SrCaCu2Se4 (P4/mmm)

This crystal was derived from SrCaCu2O4 (P4/mmm; itself made from CaCuO2 by substitution) by replacing O by Se.

How was it computed?
GPAW relaxed the cell in PBE, with GPAW's PBE PAW data sets, plane waves to 800 eV, Gaussian smearing of 0.1 eV. A copy was also relaxed with the machine-learned potential SevenNet-l3i5.

Computing times, on virtual CPUs of a shared server
Method | k-points | One run
PBE (GPAW) | 8×8×5 | 4.5 min on 2 CPUs
LAK (VASP) | 8×8×5 | not given
SevenNet-l3i5 | n/a | under 1 s on 1 CPU
One run is the wall time to compute the 8-atom cell from scratch, at fixed geometry with those k-points, plus any analysis of its bands, orbitals and charges, which differs between methods.

The density of states is a broadened average over interpolated bands, and can be 20% or more from the value at the Fermi level itself.

What does the calculation predict?
Formation energy (eV/atom): PBE gives −0.936, SevenNet-l3i5 gives −0.942
Volume per atom (Å³): PBE gives 24.42, SevenNet-l3i5 gives 23.18
Density of states at E_F (states/eV per atom): PBE gives 0.31

It has no band gap in PBE, and the states at the Fermi level are mainly Se p.

What is known of its stability?
At 0 K, SevenNet-l3i5 finds almost no stiffness against one strain.

Where are the atoms?
The crystal is tetragonal (P4/mmm). Its primitive cell in POSCAR format:
SrCaCu2Se4
1.0
4.8953 0 0
0 4.8953 0
0 0 8.1519
Se Ca Cu Sr
4 1 2 1
Direct
0.5 0 0.7392
0 0.5 0.7392
0.5 0 0.2608
0 0.5 0.2608
0.5 0.5 0.5
0 0 0.7082
0 0 0.2918
0.5 0.5 0